Hf4MoC2N3 (I4mm)

Hf4MoC2N3 was derived from Ti4CrC2N3 (I4mm; itself made from TiN by substitution) by replacing Ti by Hf, then replacing Cr by Mo.

We optimised the atoms and lattice with plane-wave PBEsol in our DFT code, keeping the symmetry. We then ran the hybrid HSE06 (our DFT code) on the result. For comparison we relaxed it with the machine-learned potential SevenNet-l3i5 and OFR2 (VASP).

Computing times, on virtual CPUs of a shared AMD EPYC server
Method | k-points | One run
PBEsol (our DFT code) | 9×9×9 | 63 s on 1 CPU
OFR2 (VASP) | 9×9×9 | not given
r2SCAN (VASP) | 9×9×9 | not given
HSE06 (our DFT code) | 9×9×9 | 55 s on 16 CPUs
SevenNet-l3i5 | n/a | under 1 s on 1 CPU
PBEsol+DMFT (w2dynamics) | 12×12×12 | not given
One run is the wall time to compute the 10-atom cell from scratch, at fixed geometry with those k-points, plus any analysis of its bands, orbitals and charges, which differs between methods. DMFT's k-points and times are for primitive cells, which can have fewer atoms, and one run covers its bands and all the iterations of its loop.

The formation energy's elemental references include diamond-cubic C. HSE06 tends to make a metal's bands too wide and its moments too large, so a GGA is often nearer to measurement. OFR2 is an orbital-free form of r2SCAN, made for metals, which takes the density's Laplacian in place of the kinetic energy density. The density of states is a broadened average over interpolated bands, and can be 20% or more from the value at the Fermi level itself.

The crystal is tetragonal (I4mm). Its primitive cell in extended XYZ format, in Å:
10
Lattice="0 -3.1706 0 -3.1706 0 0 1.5853 -1.5853 -11.2809" pbc="T T T"
C -1.585 -1.585 -9.046
C -1.585 -1.585 -0.002
N 0 -3.171 -6.754
N -1.585 -1.585 -4.511
N 0 -3.171 -2.27
Hf 0 -3.171 -9.085
Hf -1.585 -1.585 -6.819
Hf 0 -3.171 -4.506
Hf -1.585 -1.585 -2.187
Mo -1.585 -1.585 -11.225

At 0 K, PBEsol finds no imaginary vibration at the zone centre, though SevenNet-l3i5 finds almost no stiffness against one strain.

Method | Formation energy (eV/atom) | Volume per atom (Å³) | Density of states at E_F (states/eV per atom) | Highest phonon at Γ (cm⁻¹)
PBEsol | −1.316 | 11.34 | 0.37 | 705
HSE06 | n/a | n/a | 0.29 | n/a
SevenNet-l3i5 | −1.251 | 11.94 | n/a | 625
OFR2 | −1.424 | 11.40 | 0.37 | n/a

It has no band gap in PBEsol, and the states at the Fermi level are mainly Hf d and Mo d. It has none in HSE06 either. Dynamical mean-field theory (PBEsol+DMFT in w2dynamics; U = 3.7 eV and J = 0.53 eV on Mo d; a static U of 6 eV on N p) describes the paramagnet at 600 K. Such results depend on U and J, and some true Mott insulators stay metals. The paramagnet is a Fermi liquid. It has a mass enhancement of 1.1 and no large unscreened d moment.